CsRbTeF6 (P3)

The starting structure is a calculated one from the Alexandria database (agm005097030).

Method
The geometry is from r2SCAN (our DFT code, 500 eV cutoff) under symmetry constraints. Single-point runs followed with the hybrid HSE06 (our DFT code). Values from PBEsol (our DFT code) follow a separate relaxation.

Computing times, on virtual CPUs of a shared AMD EPYC server
Method | k-points | One run
r2SCAN (our DFT code) | 5×5×6 | 43 s on 1 CPU
PBEsol (our DFT code) | 5×5×6 | 28 s on 1 CPU
r2SCAN+SOC (our DFT code) | 5×5×6 | 80 s on 1 CPU
DD-RSH-CAM (VASP) | 3×3×3 | not given
HSE06 (our DFT code) | 3×3×3 | 42 s on 1 CPU
HSE06+BSE (VASP) | 4×4×5 | not given
One run is the wall time to compute the 9-atom cell from scratch, at fixed geometry with those k-points, plus any analysis of its bands, orbitals and charges, which differs between methods. One run of DD-RSH-CAM (VASP) leaves out the run for its permittivity. The time of a method with +BSE in its name includes its semilocal bands and screening, but not the run whose gap it borrows.

Spin-orbit coupling is left out of the properties listed below, though the crystal holds Te.

Properties
Property | Method and value
Band gap (eV) | r2SCAN gives 5.26, HSE06 gives 6.22, PBEsol gives 4.52
Formation energy (eV/atom) | r2SCAN gives −2.651, PBEsol gives −2.496
Volume per atom (Å³) | r2SCAN gives 18.78, PBEsol gives 18.81
Mean static permittivity | r2SCAN gives 8.1, PBEsol gives 9.3
Bulk modulus (GPa) | PBEsol gives 21

In r2SCAN the gap is nearly direct; the valence edge is mainly F p; the conduction edge is mainly Te p and F p. The hybrid DD-RSH-CAM in the program VASP disagrees on the band gap, giving 9.06 eV. Local-orbital LDA in the program CP2K disagrees on the volume per atom, giving 17.39 Å³. Excitons were added by the Bethe-Salpeter equation (HSE06+BSE, in VASP), on PBEsol bands moved rigidly to the gap of HSE06. In tests, such excitons' binding energies lay up to 35% above those of published calculations. The ions are held still. In a polar crystal their screening weakens the real binding, at times severalfold if it is well under 1 eV. The equation's k-mesh and limited bands can put its refractive index 5% off, or 10% near the absorption edge. HSE06's gap is often 1 to 3 eV too narrow in a wide-gap crystal, and about 1 eV in a thin film, which puts the excitons too low by as much, and an index up to 15% too high. In HSE06+BSE, the lowest direct exciton's binding energy is 2.15 eV, the lowest bright exciton's energy is 4.08 eV and the mean refractive index at 589 nm is 1.69. The binding energy counts from the smallest direct gap, and that exciton is bright.

Stability
At 0 K, r2SCAN finds no imaginary vibration at the zone centre.

Structure
data_CsRbTeF6
_symmetry_space_group_name_H-M 'P3'
_symmetry_Int_Tables_number 143
_cell_length_a 6.657
_cell_length_b 6.657
_cell_length_c 4.404
_cell_angle_alpha 90
_cell_angle_beta 90
_cell_angle_gamma 120
loop_
_atom_site_label
_atom_site_fract_x
_atom_site_fract_y
_atom_site_fract_z
F1 0.0219 0.5696 0.1109
F2 0.411 0.1644 0.529
Rb1 0.3333 0.6667 0.6084
Te1 0.6667 0.3333 0.2375
Cs1 0 0 0.9994